Monoclinic RuAgCu2 from first principles

RuAgCu2 was built from NiAgCu2 (P2/m; itself made from Cu by substitution) by replacing Ni by Ru.

How was it computed?
Structure relaxed by PBEsol in the program GPAW. Also run on that structure: the hybrid HSE06 (VASP) and r2SCAN (VASP). Relaxed separately: the machine-learned potential MACE-MPA-0.

Computing times, on virtual CPUs of a shared AMD EPYC server
Method | k-points | One run
PBEsol (GPAW) | 9×14×9 | 97 s on 8 CPUs
r2SCAN (VASP) | 9×14×9 | not given
HSE06 (VASP) | 8×12×8 | not given
MACE-MPA-0 | n/a | under 1 s on 1 CPU
One run is the wall time to compute the 4-atom cell from scratch, at fixed geometry with those k-points, plus any analysis of its bands, orbitals and charges, which differs between methods. HSE06 (VASP) takes its exact exchange from every second k-point along each axis.

The Fermi velocity is from interpolated bands, which at times puts it 10 to 20% too low. HSE06 tends to make a metal's bands too wide and its moments too large, so a GGA is often nearer to measurement. The density of states is a broadened average over interpolated bands, and can be 20% or more from the value at the Fermi level itself.

What does the calculation predict?
Formation energy (eV/atom): PBEsol gives 0.329, MACE-MPA-0 gives 0.346
Volume per atom (Å³): PBEsol gives 13.37, MACE-MPA-0 gives 14.14
Bulk modulus (GPa): MACE-MPA-0 gives 148
Density of states at E_F (states/eV per atom): PBEsol gives 0.46, HSE06 gives 0.20, r2SCAN gives 0.39
Highest phonon at Γ (cm⁻¹): MACE-MPA-0 gives 223
Mean Fermi velocity (10⁵ m/s): PBEsol gives 4.8, HSE06 gives 9.4, r2SCAN gives 5.3

It has no band gap in PBEsol, and the states at the Fermi level are mainly Ru d and Cu d. It has none in HSE06 either.

What is known of its stability?
At 0 K, local-orbital LDA in the program SIESTA finds no imaginary vibration at the zone centre. In PBEsol it is unstable against its elements.

Where are the atoms?
data_RuAgCu2
_symmetry_space_group_name_H-M 'P2/m'
_symmetry_Int_Tables_number 10
_cell_length_a 4.669
_cell_length_b 2.541
_cell_length_c 4.864
_cell_angle_alpha 90
_cell_angle_beta 112.12
_cell_angle_gamma 90
loop_
_atom_site_label
_atom_site_fract_x
_atom_site_fract_y
_atom_site_fract_z
Ru1 0.5 0 0.5
Cu1 0 0 0
Cu2 0 0.5 0.5
Ag1 0.5 0.5 0